Relaxed structures: Sr2Cu3O5

Shear strain was applied to Sr2Cu3O5 between [010] and [001]. The strain is the decrease of the right angle between them, in hundredths of a radian. Only the atoms relaxed in the strained cells.

Sr2Cu3O5 (Immm), +0.75% shear strain between [010] and [001], relaxed in r2SCAN (VASP):
{"group": "C2/m", "cell": {"a": 18.89, "b": 3.428, "c": 3.917, "beta": 101.54}, "sites": [["Cu", "2a", 0, 0, 0], ["Cu", "4i", 0.2125, 0, 0.2118], ["O", "2c", 0, 0, 0.5], ["O", "4i", 0.1038, 0, 0.1025], ["O", "4i", 0.2189, 0, 0.7182], ["Sr", "4i", 0.1064, 0.5, 0.6053]]}

Sr2Cu3O5 (Immm), +0.75% shear strain between [010] and [001], relaxed in PBEsol (VASP):
{"group": "C2/m", "cell": {"a": 18.74, "b": 3.411, "c": 3.912, "beta": 101.62}, "sites": [["Cu", "2a", 0, 0, 0], ["Cu", "4i", 0.2129, 0, 0.2122], ["O", "2c", 0, 0, 0.5], ["O", "4i", 0.104, 0, 0.1025], ["O", "4i", 0.2201, 0, 0.7194], ["Sr", "4i", 0.1062, 0.5, 0.605]]}

Sr2Cu3O5 (Immm), +1.5% shear strain between [010] and [001], relaxed in r2SCAN (VASP):
{"group": "C2/m", "cell": {"a": 18.861, "b": 3.428, "c": 3.917, "beta": 101.13}, "sites": [["Cu", "2a", 0, 0, 0], ["Cu", "4i", 0.2125, 0, 0.211], ["O", "2c", 0, 0, 0.5], ["O", "4i", 0.1038, 0, 0.1013], ["O", "4i", 0.2189, 0, 0.7175], ["Sr", "4i", 0.1064, 0.5, 0.6042]]}

Sr2Cu3O5 (Immm), +1.5% shear strain between [010] and [001], relaxed in PBEsol (VASP):
{"group": "C2/m", "cell": {"a": 18.711, "b": 3.411, "c": 3.912, "beta": 101.21}, "sites": [["Cu", "2a", 0, 0, 0], ["Cu", "4i", 0.2129, 0, 0.2113], ["O", "2c", 0, 0, 0.5], ["O", "4i", 0.104, 0, 0.101], ["O", "4i", 0.2202, 0, 0.7186], ["Sr", "4i", 0.1062, 0.5, 0.6038]]}

Sr2Cu3O5 (Immm), +2.25% shear strain between [010] and [001], relaxed in r2SCAN (VASP):
{"group": "C2/m", "cell": {"a": 18.833, "b": 3.428, "c": 3.917, "beta": 100.71}, "sites": [["Cu", "2a", 0, 0, 0], ["Cu", "4i", 0.2125, 0, 0.2103], ["O", "2c", 0, 0, 0.5], ["O", "4i", 0.1038, 0, 0.1], ["O", "4i", 0.2189, 0, 0.7168], ["Sr", "4i", 0.1064, 0.5, 0.6031]]}

Sr2Cu3O5 (Immm), +2.25% shear strain between [010] and [001], relaxed in PBEsol (VASP):
{"group": "C2/m", "cell": {"a": 18.683, "b": 3.411, "c": 3.912, "beta": 100.79}, "sites": [["Cu", "2a", 0, 0, 0], ["Cu", "4i", 0.2129, 0, 0.2104], ["O", "2c", 0, 0, 0.5], ["O", "4i", 0.104, 0, 0.0995], ["O", "4i", 0.2202, 0, 0.7177], ["Sr", "4i", 0.1062, 0.5, 0.6026]]}
